Monoclinic WMoS3Te from first principles

The starting structure is that of MoS2 (R3m), with 1/4 of the S replaced by Te and 1/2 of the Mo replaced by W in one ordered arrangement.

The geometry is from r2SCAN+D3(BJ) (VASP, 450 eV cutoff) under symmetry constraints. Single-point runs followed with the hybrid HSE06@PBE (GPAW). Values from rev-vdW-DF2 (Quantum ESPRESSO) follow a separate relaxation.

Computing times, on virtual CPUs of a shared Intel Xeon server
Method | k-points | One run
r2SCAN+D3(BJ) (VASP) | 7×4×7 | not given
r2SCAN+D3(BJ) (GPAW) | 7×4×7 | 3.6 min on 8 CPUs
rev-vdW-DF2 (Quantum ESPRESSO) | 7×4×7 | not given
r2SCAN (VASP) | 7×4×7 | not given
HSE06@PBE (GPAW) | 4×3×4 | 4.1 min on 2 CPUs
One run is the wall time to compute the 6-atom cell from scratch, at fixed geometry with those k-points, plus any analysis of its bands, orbitals and charges, which differs between methods.

Spin-orbit coupling is left out of the properties listed below, though the crystal holds Te and W. The formation energy's elemental references include the S8 molecule.

{"space_group": "Cm (No. 8)", "abc_angstrom": [13.156, 3.256, 5.616], "angles": [90, 97.45, 90], "sites": [["S", "2a", 0.8816, 0, 0.2945], ["S", "2a", 0.3757, 0, 0.7989], ["S", "2a", 0.612, 0, 0.8676], ["Mo", "2a", 0.4948, 0, 0.5036], ["Te", "2a", 0.143, 0, 0.3768], ["W", "2a", 0.9949, 0, 0.9927]]}

Band gap (eV): r2SCAN+D3(BJ) gives 0.80, HSE06@PBE gives 1.13, rev-vdW-DF2 gives 0.65
Formation energy (eV/atom): r2SCAN+D3(BJ) gives −0.793, rev-vdW-DF2 gives −0.763
Volume per atom (Å³): r2SCAN+D3(BJ) gives 19.88, rev-vdW-DF2 gives 19.93
Harmonic-mean electron mass (m_e): r2SCAN+D3(BJ) gives 0.553

In r2SCAN+D3(BJ) the gap is indirect; the valence edge is mainly Mo d and W d; the conduction edge is mainly Mo d.

At 0 K, the machine-learned potential PET-MAD-S 1.6+D3(BJ) finds no imaginary vibration in a supercell of 12 atoms.